Orthorhombic Ta3Nb2C5 from first principles

The starting structure is that of TaC (Fm-3m), with 2/5 of the Ta replaced by Nb in one ordered arrangement.

Method
The geometry is from PBEsol (VASP, 520 eV cutoff) under symmetry constraints. Values from the machine-learned potential PET-OMat-S follow a separate relaxation.

Computing times, on virtual CPUs of a shared server
Method | k-points | One run
PBEsol (VASP) | 9×9×9 | 4.3 min on 2 CPUs
PET-OMat-S | n/a | under 1 s on 1 CPU
One run is the wall time to compute the 10-atom cell from scratch, at fixed geometry with those k-points, plus any analysis of its bands, orbitals and charges, which differs between methods.

The density of states is a broadened average over interpolated bands, and can be 20% or more from the value at the Fermi level itself. The formation energy's elemental references include diamond-cubic C. The k-mesh alone can make changes of about 3% in the density of states, so its trend here is hardly resolved.

Structure
The crystal is orthorhombic, Immm (No. 71), with a = 3.146 Å, b = 4.446 Å, c = 15.704 Å. Its sites are C 4j (0, 1/2, 0.0998), 4j (1/2, 0, 0.2010), 2b (1/2, 0, 0); Nb 4i (0, 0, 0.0998); Ta 2c (0, 0, 1/2), 4i (0, 0, 0.3006).

Stability
At 0 K, PET-OMat-S finds no imaginary vibration in a supercell of 80 atoms.

Properties
Property | PBEsol | PET-OMat-S
Formation energy (eV/atom) | −0.660 | −0.595
Volume per atom (Å³) | 10.98 | 11.31
Bulk modulus (GPa) | n/a | 305
Density of states at E_F (states/eV per atom) | 0.33 | n/a

It has no band gap in PBEsol, and the states at the Fermi level are mainly Ta d and Nb d.